Relaxed structures: Ru2Ni5Ge2Si2

In Ru2Ni5Ge2Si2, one Ni atom in 15 (next to 1 Ge, 3 Ni, 6 Ru and 4 Si) was replaced by Mn or Cu. All runs used one cell of 33 atoms, in which the atoms and the lattice relaxed.

Ru2Ni5Ge2Si2 (P3m1), relaxed in r2SCAN:
{"group": "P3m1", "cell": {"a": 3.943, "c": 10.104}, "sites": [["Ge", "1b", "1/3", "2/3", 0.2503], ["Ge", "1c", "2/3", "1/3", 0.004], ["Ni", "1a", 0, 0, 0.124], ["Ni", "1a", 0, 0, 0.3778], ["Ni", "1a", 0, 0, 0.6259], ["Ni", "1c", "2/3", "1/3", 0.2478], ["Ni", "1c", "2/3", "1/3", 0.717], ["Ru", "1a", 0, 0, 0.8691], ["Ru", "1b", "1/3", "2/3", 0.5294], ["Si", "1b", "1/3", "2/3", 0.7768], ["Si", "1c", "2/3", "1/3", 0.4779]]}

Ru2Ni5Ge2Si2 (P3m1), relaxed in PBEsol:
{"group": "P3m1", "cell": {"a": 3.938, "c": 10.052}, "sites": [["Ge", "1b", "1/3", "2/3", 0.7514], ["Ge", "1c", "2/3", "1/3", 0.9971], ["Ni", "1a", 0, 0, 0.3742], ["Ni", "1a", 0, 0, 0.6225], ["Ni", "1a", 0, 0, 0.8756], ["Ni", "1c", "2/3", "1/3", 0.2811], ["Ni", "1c", "2/3", "1/3", 0.7527], ["Ru", "1a", 0, 0, 0.13], ["Ru", "1b", "1/3", "2/3", 0.471], ["Si", "1b", "1/3", "2/3", 0.2226], ["Si", "1c", "2/3", "1/3", 0.5218]]}

Ru2Ni5Ge2Si2 (P3m1), relaxed in HSE06:
{"group": "P3m1", "cell": {"a": 3.927, "c": 10.104}, "sites": [["Ge", "1b", "1/3", "2/3", 0.2485], ["Ge", "1c", "2/3", "1/3", 0.0033], ["Ni", "1a", 0, 0, 0.1221], ["Ni", "1a", 0, 0, 0.3778], ["Ni", "1a", 0, 0, 0.6256], ["Ni", "1c", "2/3", "1/3", 0.251], ["Ni", "1c", "2/3", "1/3", 0.7168], ["Ru", "1a", 0, 0, 0.8666], ["Ru", "1b", "1/3", "2/3", 0.5305], ["Si", "1b", "1/3", "2/3", 0.7792], ["Si", "1c", "2/3", "1/3", 0.4785]]}

Mn substituting for Ni (next to 1 Ge, 3 Ni, 6 Ru and 4 Si) in Ru2Ni5Ge2Si2 (P3m1), 1 in 15, spin-polarized, relaxed in r2SCAN:
{"group": "P31m", "cell": {"a": 6.854, "c": 10.127}, "sites": [["Ge", "1a", 0, 0, 0.0049], ["Ge", "2b", "1/3", "2/3", 0.0041], ["Ge", "3c", 0, 0.3335, 0.2497], ["Mn", "1a", 0, 0, 0.711], ["Ni", "1a", 0, 0, 0.2374], ["Ni", "2b", "1/3", "2/3", 0.2521], ["Ni", "2b", "1/3", "2/3", 0.7204], ["Ni", "3c", 0, 0.6601, 0.6251], ["Ni", "3c", 0, 0.6615, 0.1243], ["Ni", "3c", 0, 0.6657, 0.3776], ["Ru", "3c", 0, 0.3267, 0.5294], ["Ru", "3c", 0, 0.6765, 0.8691], ["Si", "1a", 0, 0, 0.4617], ["Si", "2b", "1/3", "2/3", 0.4821], ["Si", "3c", 0, 0.3479, 0.7806]]}

Mn substituting for Ni (next to 1 Ge, 3 Ni, 6 Ru and 4 Si) in Ru2Ni5Ge2Si2 (P3m1), 1 in 15, spin-polarized, relaxed in PBEsol:
{"group": "P31m", "cell": {"a": 6.838, "c": 10.048}, "sites": [["Ge", "1a", 0, 0, 0.9999], ["Ge", "2b", "1/3", "2/3", 0.0041], ["Ge", "3c", 0, 0.3336, 0.2483], ["Mn", "1a", 0, 0, 0.711], ["Ni", "1a", 0, 0, 0.2372], ["Ni", "2b", "1/3", "2/3", 0.2513], ["Ni", "2b", "1/3", "2/3", 0.7224], ["Ni", "3c", 0, 0.6596, 0.6259], ["Ni", "3c", 0, 0.6632, 0.1246], ["Ni", "3c", 0, 0.6651, 0.3777], ["Ru", "3c", 0, 0.3264, 0.5291], ["Ru", "3c", 0, 0.6697, 0.8703], ["Si", "1a", 0, 0, 0.4642], ["Si", "2b", "1/3", "2/3", 0.4831], ["Si", "3c", 0, 0.3392, 0.7794]]}

Mn substituting for Ni (next to 1 Ge, 3 Ni, 6 Ru and 4 Si) in Ru2Ni5Ge2Si2 (P3m1), 1 in 15, spin-polarized, relaxed in HSE06 (doubtful):
{"group": "P31m", "cell": {"a": 6.821, "c": 10.217}, "sites": [["Ge", "1a", 0, 0, 0.0103], ["Ge", "2b", "1/3", "2/3", 0.0019], ["Ge", "3c", 0, 0.3335, 0.2482], ["Mn", "1a", 0, 0, 0.7104], ["Ni", "1a", 0, 0, 0.241], ["Ni", "2b", "1/3", "2/3", 0.2544], ["Ni", "2b", "1/3", "2/3", 0.7183], ["Ni", "3c", 0, 0.6599, 0.1235], ["Ni", "3c", 0, 0.6624, 0.6252], ["Ni", "3c", 0, 0.667, 0.377], ["Ru", "3c", 0, 0.3287, 0.5285], ["Ru", "3c", 0, 0.6819, 0.8679], ["Si", "1a", 0, 0, 0.4618], ["Si", "2b", "1/3", "2/3", 0.4782], ["Si", "3c", 0, 0.3536, 0.7868]]}

Cu substituting for Ni (next to 1 Ge, 3 Ni, 6 Ru and 4 Si) in Ru2Ni5Ge2Si2 (P3m1), 1 in 15, relaxed in r2SCAN:
{"group": "P31m", "cell": {"a": 6.835, "c": 10.13}, "sites": [["Cu", "1a", 0, 0, 0.7136], ["Ge", "1a", 0, 0, 0.0072], ["Ge", "2b", "1/3", "2/3", 0.0031], ["Ge", "3c", 0, 0.3334, 0.2497], ["Ni", "1a", 0, 0, 0.2431], ["Ni", "2b", "1/3", "2/3", 0.2496], ["Ni", "2b", "1/3", "2/3", 0.7185], ["Ni", "3c", 0, 0.6627, 0.1242], ["Ni", "3c", 0, 0.6662, 0.6254], ["Ni", "3c", 0, 0.6678, 0.3777], ["Ru", "3c", 0, 0.3323, 0.53], ["Ru", "3c", 0, 0.6755, 0.8687], ["Si", "1a", 0, 0, 0.4702], ["Si", "2b", "1/3", "2/3", 0.4788], ["Si", "3c", 0, 0.3428, 0.7795]]}

Cu substituting for Ni (next to 1 Ge, 3 Ni, 6 Ru and 4 Si) in Ru2Ni5Ge2Si2 (P3m1), 1 in 15, relaxed in PBEsol:
{"group": "P31m", "cell": {"a": 6.825, "c": 10.08}, "sites": [["Cu", "1a", 0, 0, 0.7146], ["Ge", "1a", 0, 0, 0.0059], ["Ge", "2b", "1/3", "2/3", 0.0022], ["Ge", "3c", 0, 0.3334, 0.2478], ["Ni", "1a", 0, 0, 0.2426], ["Ni", "2b", "1/3", "2/3", 0.2492], ["Ni", "2b", "1/3", "2/3", 0.7207], ["Ni", "3c", 0, 0.6627, 0.1245], ["Ni", "3c", 0, 0.6658, 0.6254], ["Ni", "3c", 0, 0.6677, 0.3776], ["Ru", "3c", 0, 0.332, 0.5298], ["Ru", "3c", 0, 0.6755, 0.8696], ["Si", "1a", 0, 0, 0.4701], ["Si", "2b", "1/3", "2/3", 0.4792], ["Si", "3c", 0, 0.3424, 0.78]]}

Cu substituting for Ni (next to 1 Ge, 3 Ni, 6 Ru and 4 Si) in Ru2Ni5Ge2Si2 (P3m1), 1 in 15, relaxed in HSE06:
{"group": "P31m", "cell": {"a": 6.81, "c": 10.134}, "sites": [["Cu", "1a", 0, 0, 0.7118], ["Ge", "1a", 0, 0, 0.0077], ["Ge", "2b", "1/3", "2/3", 0.0014], ["Ge", "3c", 0, 0.3335, 0.248], ["Ni", "1a", 0, 0, 0.2442], ["Ni", "2b", "1/3", "2/3", 0.2537], ["Ni", "2b", "1/3", "2/3", 0.7185], ["Ni", "3c", 0, 0.6607, 0.1223], ["Ni", "3c", 0, 0.6657, 0.6251], ["Ni", "3c", 0, 0.6684, 0.3777], ["Ru", "3c", 0, 0.3317, 0.5313], ["Ru", "3c", 0, 0.6785, 0.8662], ["Si", "1a", 0, 0, 0.469], ["Si", "2b", "1/3", "2/3", 0.4796], ["Si", "3c", 0, 0.3461, 0.783]]}
